Relaxed structures: AuAgZn2

In AuAgZn2, every Zn atom was replaced by Mg or Cd. Each began in the structure of AuAgZn2, and the atoms and the lattice relaxed within its symmetry.

AuAgZn2 (Fm-3m), relaxed in PBE (VASP):
{"group": "Fm-3m", "cell": {"a": 6.363}, "sites": [["Ag", "4a", 0, 0, 0], ["Au", "4b", 0, 0, 0.5], ["Zn", "8c", 0.25, 0.25, 0.25]]}

AuAgZn2 (Fm-3m), relaxed in PBE+D3(BJ) (GPAW):
{"group": "Fm-3m", "cell": {"a": 6.262}, "sites": [["Ag", "4a", 0, 0, 0], ["Au", "4b", 0, 0, 0.5], ["Zn", "8c", 0.25, 0.25, 0.25]]}

AuAgMg2 (Fm-3m), relaxed in PBE (VASP):
{"group": "Fm-3m", "cell": {"a": 6.621}, "sites": [["Ag", "4a", 0, 0, 0], ["Au", "4b", 0, 0, 0.5], ["Mg", "8c", 0.25, 0.25, 0.25]]}

AuAgMg2 (Fm-3m), relaxed in PBE+D3(BJ) (GPAW):
{"group": "Fm-3m", "cell": {"a": 6.505}, "sites": [["Ag", "4a", 0, 0, 0], ["Au", "4b", 0, 0, 0.5], ["Mg", "8c", 0.25, 0.25, 0.25]]}

AuAgCd2 (Fm-3m), relaxed in PBE+D3(BJ) (GPAW):
{"group": "Fm-3m", "cell": {"a": 6.649}, "sites": [["Ag", "4a", 0, 0, 0], ["Au", "4b", 0, 0, 0.5], ["Cd", "8c", 0.25, 0.25, 0.25]]}

AuAgCd2 (Fm-3m), held on the lattice of AuAgZn2, relaxed in PBE (VASP):
{"group": "Fm-3m", "cell": {"a": 6.363}, "sites": [["Ag", "4a", 0, 0, 0], ["Au", "4b", 0, 0, 0.5], ["Cd", "8c", 0.25, 0.25, 0.25]]}

AuAgCd2 (Fm-3m), held on the lattice of AuAgZn2, relaxed in PBE+D3(BJ) (GPAW):
{"group": "Fm-3m", "cell": {"a": 6.263}, "sites": [["Ag", "4a", 0, 0, 0], ["Au", "4b", 0, 0, 0.5], ["Cd", "8c", 0.25, 0.25, 0.25]]}
